Relaxed structures: InAl3N2As2

In InAl3N2As2, every As atom was replaced by P or Sb. Each began in the structure of InAl3N2As2, and the atoms and the lattice relaxed within its symmetry.

InAl3N2As2 (Cmm2), relaxed in BEEF-vdW (VASP):
{"group": "Cmm2", "cell": {"a": 6.611, "b": 7.776, "c": 5.43}, "sites": [["Al", "2b", 0, 0.5, 0.9141], ["Al", "4c", 0.25, 0.25, 0.564], ["As", "4d", 0.2396, 0.5, 0.2829], ["In", "2a", 0, 0, 0.9138], ["N", "4e", 0, 0.2836, 0.7392]]}

InAl3N2P2 (Cmm2), relaxed in r2SCAN (VASP):
{"group": "Cmm2", "cell": {"a": 7.021, "b": 7.253, "c": 5.015}, "sites": [["Al", "2b", 0, 0.5, 0.9383], ["Al", "4c", 0.25, 0.25, 0.5509], ["In", "2a", 0, 0, 0.9592], ["N", "4e", 0, 0.2708, 0.7336], ["P", "4d", 0.2342, 0.5, 0.2667]]}

InAl3N2Sb2 (Cmm2), relaxed in BEEF-vdW (VASP):
{"group": "Cmm2", "cell": {"a": 6.381, "b": 8.559, "c": 5.945}, "sites": [["Al", "2b", 0, 0.5, 0.8816], ["Al", "4c", 0.25, 0.25, 0.5916], ["In", "2a", 0, 0, 0.8598], ["N", "4e", 0, 0.3045, 0.7407], ["Sb", "4d", 0.2367, 0, 0.2969]]}

InAl3N2Sb2 (Cmm2), relaxed in r2SCAN (VASP):
{"group": "Cmm2", "cell": {"a": 6.334, "b": 8.445, "c": 5.844}, "sites": [["Al", "2b", 0, 0.5, 0.8828], ["Al", "4c", 0.25, 0.25, 0.5909], ["In", "2a", 0, 0, 0.8628], ["N", "4e", 0, 0.3026, 0.7419], ["Sb", "4d", 0.238, 0, 0.2944]]}

InAl3N2P2 (Cmm2), held on the lattice of InAl3N2As2, relaxed in PBEsol (VASP):
{"group": "Cmm2", "cell": {"a": 6.533, "b": 7.659, "c": 5.369}, "sites": [["Al", "2b", 0, 0.5, 0.9245], ["Al", "4c", 0.25, 0.25, 0.5507], ["In", "2a", 0, 0, 0.9352], ["N", "4e", 0, 0.2775, 0.74], ["P", "4d", 0.2356, 0.5, 0.2794]]}

InAl3N2P2 (Cmm2), held on the lattice of InAl3N2As2, relaxed in r2SCAN (VASP) (doubtful: it relaxed to a cell whose proportions differ from the given one's by over 8%):
{"group": "Cmm2", "cell": {"a": 7.014, "b": 7.435, "c": 5.174}, "sites": [["Al", "2b", 0, 0.5, 0.9391], ["Al", "4c", 0.25, 0.25, 0.5481], ["In", "2a", 0, 0, 0.9586], ["N", "4e", 0, 0.2722, 0.7346], ["P", "4d", 0.235, 0.5, 0.2685]]}
